Relaxed structures: NbMo4

In NbMo4, every Nb atom was replaced by Ti or Ta. Each began in the structure of NbMo4, and the atoms and the lattice relaxed within its symmetry.

NbMo4 (C2/m), relaxed in PBEsol (Quantum ESPRESSO):
{"group": "C2/m", "cell": {"a": 12.992, "b": 4.456, "c": 2.732, "beta": 97.93}, "sites": [["Mo", "4i", 0.102, 0.5, 0.4011], ["Mo", "4i", 0.2011, 0, 0.7966], ["Nb", "2a", 0, 0, 0]]}

TiMo4 (C2/m), relaxed in r2SCAN (VASP):
{"group": "C2/m", "cell": {"a": 12.877, "b": 4.433, "c": 2.773, "beta": 98.0}, "sites": [["Mo", "4i", 0.1013, 0.5, 0.4112], ["Mo", "4i", 0.1992, 0, 0.791], ["Ti", "2a", 0, 0, 0]]}

TiMo4 (C2/m), relaxed in PBEsol (Quantum ESPRESSO):
{"group": "C2/m", "cell": {"a": 12.782, "b": 4.395, "c": 2.742, "beta": 98.02}, "sites": [["Mo", "4i", 0.101, 0.5, 0.4088], ["Mo", "4i", 0.1993, 0, 0.792], ["Ti", "2a", 0, 0, 0]]}

TaMo4 (C2/m), relaxed in r2SCAN (VASP):
{"group": "C2/m", "cell": {"a": 13.083, "b": 4.485, "c": 2.77, "beta": 98.0}, "sites": [["Mo", "4i", 0.1019, 0.5, 0.4063], ["Mo", "4i", 0.2009, 0, 0.7956], ["Ta", "2a", 0, 0, 0]]}

TaMo4 (C2/m), relaxed in PBEsol (Quantum ESPRESSO):
{"group": "C2/m", "cell": {"a": 12.977, "b": 4.449, "c": 2.744, "beta": 97.97}, "sites": [["Mo", "4i", 0.1019, 0.5, 0.405], ["Mo", "4i", 0.201, 0, 0.796], ["Ta", "2a", 0, 0, 0]]}
